Relaxed structures: Sr3Ta2TiO9

In Sr3Ta2TiO9, every Ti atom was replaced by Zr or Hf. Each began in the structure of Sr3Ta2TiO9, and the atoms and the lattice relaxed within its symmetry.

Sr3Ta2TiO9 (P-3m1), relaxed in rev-vdW-DF2 (VASP):
{"group": "P-3m1", "cell": {"a": 5.664, "c": 6.944}, "sites": [["O", "3e", 0, 0.5, 0], ["O", "6i", 0.1661, 0.3322, 0.6659], ["Sr", "1a", 0, 0, 0], ["Sr", "2d", "1/3", "2/3", 0.3398], ["Ta", "2d", "1/3", "2/3", 0.8276], ["Ti", "1b", 0, 0, 0.5]]}

Sr3Ta2TiO9 (P-3m1), relaxed in revTPSS (VASP):
{"group": "P-3m1", "cell": {"a": 5.673, "c": 6.953}, "sites": [["O", "3e", 0, 0.5, 0], ["O", "6i", 0.1664, 0.3328, 0.6663], ["Sr", "1a", 0, 0, 0], ["Sr", "2d", "1/3", "2/3", 0.3395], ["Ta", "2d", "1/3", "2/3", 0.8278], ["Ti", "1b", 0, 0, 0.5]]}

Sr3Ta2TiO9 (P-3m1), relaxed in TM (VASP):
{"group": "P-3m1", "cell": {"a": 5.666, "c": 6.942}, "sites": [["O", "3e", 0, 0.5, 0], ["O", "6i", 0.1662, 0.3324, 0.6661], ["Sr", "1a", 0, 0, 0], ["Sr", "2d", "1/3", "2/3", 0.3387], ["Ta", "2d", "1/3", "2/3", 0.8274], ["Ti", "1b", 0, 0, 0.5]]}

Sr3Ta2ZrO9 (P-3m1), relaxed in PBEsol (our DFT code):
{"group": "P-3m1", "cell": {"a": 5.738, "c": 7.012}, "sites": [["O", "3e", 0, 0.5, 0], ["O", "6i", 0.1699, 0.3399, 0.6724], ["Sr", "1a", 0, 0, 0], ["Sr", "2d", "1/3", "2/3", 0.3357], ["Ta", "2d", "1/3", "2/3", 0.8372], ["Zr", "1b", 0, 0, 0.5]]}

Sr3Ta2ZrO9 (P-3m1), relaxed in rev-vdW-DF2 (VASP):
{"group": "P-3m1", "cell": {"a": 5.774, "c": 7.056}, "sites": [["O", "3e", 0, 0.5, 0], ["O", "6i", 0.1698, 0.3397, 0.6722], ["Sr", "1a", 0, 0, 0], ["Sr", "2d", "1/3", "2/3", 0.3356], ["Ta", "2d", "1/3", "2/3", 0.8373], ["Zr", "1b", 0, 0, 0.5]]}

Sr3Ta2ZrO9 (P-3m1), relaxed in revTPSS (VASP):
{"group": "P-3m1", "cell": {"a": 5.78, "c": 7.062}, "sites": [["O", "3e", 0, 0.5, 0], ["O", "6i", 0.1699, 0.3398, 0.6724], ["Sr", "1a", 0, 0, 0], ["Sr", "2d", "1/3", "2/3", 0.3349], ["Ta", "2d", "1/3", "2/3", 0.8372], ["Zr", "1b", 0, 0, 0.5]]}

Sr3Ta2ZrO9 (P-3m1), relaxed in HSE06 (our DFT code):
{"group": "P-3m1", "cell": {"a": 5.749, "c": 7.023}, "sites": [["O", "3e", 0, 0.5, 0], ["O", "6i", 0.17, 0.34, 0.6724], ["Sr", "1a", 0, 0, 0], ["Sr", "2d", "1/3", "2/3", 0.3354], ["Ta", "2d", "1/3", "2/3", 0.8374], ["Zr", "1b", 0, 0, 0.5]]}

Sr3Ta2HfO9 (P-3m1), relaxed in PBEsol (our DFT code):
{"group": "P-3m1", "cell": {"a": 5.727, "c": 6.992}, "sites": [["Hf", "1b", 0, 0, 0.5], ["O", "3e", 0, 0.5, 0], ["O", "6i", 0.169, 0.338, 0.6709], ["Sr", "1a", 0, 0, 0], ["Sr", "2d", "1/3", "2/3", 0.3353], ["Ta", "2d", "1/3", "2/3", 0.8373]]}

Sr3Ta2HfO9 (P-3m1), relaxed in rev-vdW-DF2 (VASP):
{"group": "P-3m1", "cell": {"a": 5.757, "c": 7.031}, "sites": [["Hf", "1b", 0, 0, 0.5], ["O", "3e", 0, 0.5, 0], ["O", "6i", 0.1686, 0.3372, 0.6702], ["Sr", "1a", 0, 0, 0], ["Sr", "2d", "1/3", "2/3", 0.3354], ["Ta", "2d", "1/3", "2/3", 0.837]]}

Sr3Ta2HfO9 (P-3m1), relaxed in revTPSS (VASP):
{"group": "P-3m1", "cell": {"a": 5.762, "c": 7.034}, "sites": [["Hf", "1b", 0, 0, 0.5], ["O", "3e", 0, 0.5, 0], ["O", "6i", 0.1686, 0.3371, 0.6702], ["Sr", "1a", 0, 0, 0], ["Sr", "2d", "1/3", "2/3", 0.3351], ["Ta", "2d", "1/3", "2/3", 0.8369]]}

Sr3Ta2HfO9 (P-3m1), relaxed in TM (VASP):
{"group": "P-3m1", "cell": {"a": 5.755, "c": 7.023}, "sites": [["Hf", "1b", 0, 0, 0.5], ["O", "3e", 0, 0.5, 0], ["O", "6i", 0.1685, 0.3371, 0.6701], ["Sr", "1a", 0, 0, 0], ["Sr", "2d", "1/3", "2/3", 0.3349], ["Ta", "2d", "1/3", "2/3", 0.8369]]}

Sr3Ta2HfO9 (P-3m1), relaxed in HSE06 (our DFT code):
{"group": "P-3m1", "cell": {"a": 5.742, "c": 7.006}, "sites": [["Hf", "1b", 0, 0, 0.5], ["O", "3e", 0, 0.5, 0], ["O", "6i", 0.1691, 0.3383, 0.6712], ["Sr", "1a", 0, 0, 0], ["Sr", "2d", "1/3", "2/3", 0.3351], ["Ta", "2d", "1/3", "2/3", 0.8379]]}
